Trigonal Sc6Sn2C from first principles

Sc6Sn2C was built from Sc6Sn2O (P-3m1) by replacing O by C.

Our DFT code relaxed the cell in r2SCAN, with our DFT code's soft PAW datasets, plane waves to 500 eV, Gaussian smearing of 0.1 eV. A copy was also relaxed with PBEsol (our DFT code).

Computing times, on virtual CPUs of a shared Intel Xeon server
Method | k-points | One run
r2SCAN (our DFT code) | 6×6×7 | 1.7 min on 1 CPU
PBEsol (our DFT code) | 6×6×7 | 56 s on 1 CPU
r2SCAN-L (VASP) | 6×6×7 | not given
r2SCAN+rVV10 (our DFT code) | 6×6×7 | 54 s on 1 CPU
HSE06 (our DFT code) | 6×6×7 | 78 s on 8 CPUs
One run is the wall time to compute the 9-atom cell from scratch, at fixed geometry with those k-points, plus any analysis of its bands, orbitals and charges, which differs between methods.

The formation energy's elemental references include diamond-cubic C. The resistivity is only the part that phonons cause in a perfect, ordered crystal, by the Boltzmann equation with harmonic phonons and no thermal expansion. In tests, half of 74 compounds measured 1.1 to 2 times r2SCAN's value, or 1.2 to 2.1 times PBEsol's, in part from their defects. A quarter measured more, carbides often several times as much, and a few about a third less than was computed. With a mean free path under about 3 nm a real metal's resistivity begins to saturate. That is left out, and may be why PBEsol puts titanium's and vanadium's about 25% high. Vanadium's is 60% high in r2SCAN, which makes its coupling too strong. The mean over directions is the inverse of the mean conductivity, and is near a polycrystal's value.

{"space_group": "P-3m1 (No. 164)", "abc_angstrom": [6.385, 6.385, 5.27], "angles": [90, 90, 120], "sites": [["C", "1a", 0, 0, 0], ["Sc", "6i", 0.1649, 0.3299, 0.2418], ["Sn", "2d", 0.6667, 0.3333, 0.2586]]}

Formation energy (eV/atom): r2SCAN gives −0.696, PBEsol gives −0.659
Volume per atom (Å³): r2SCAN gives 20.67, PBEsol gives 20.00
Resistivity from phonons at 300 K (mean over directions), in μΩ cm: r2SCAN gives 78.8, PBEsol gives 76.3
Bulk modulus (GPa): PBEsol gives 78

It has no band gap in r2SCAN, and the states at the Fermi level are mainly Sc d. It has none in HSE06 either. The machine-learned potential MACE-MPA-0 disagrees on the bulk modulus, giving 57 GPa.

At 0 K, r2SCAN finds no imaginary vibration in a supercell of 72 atoms.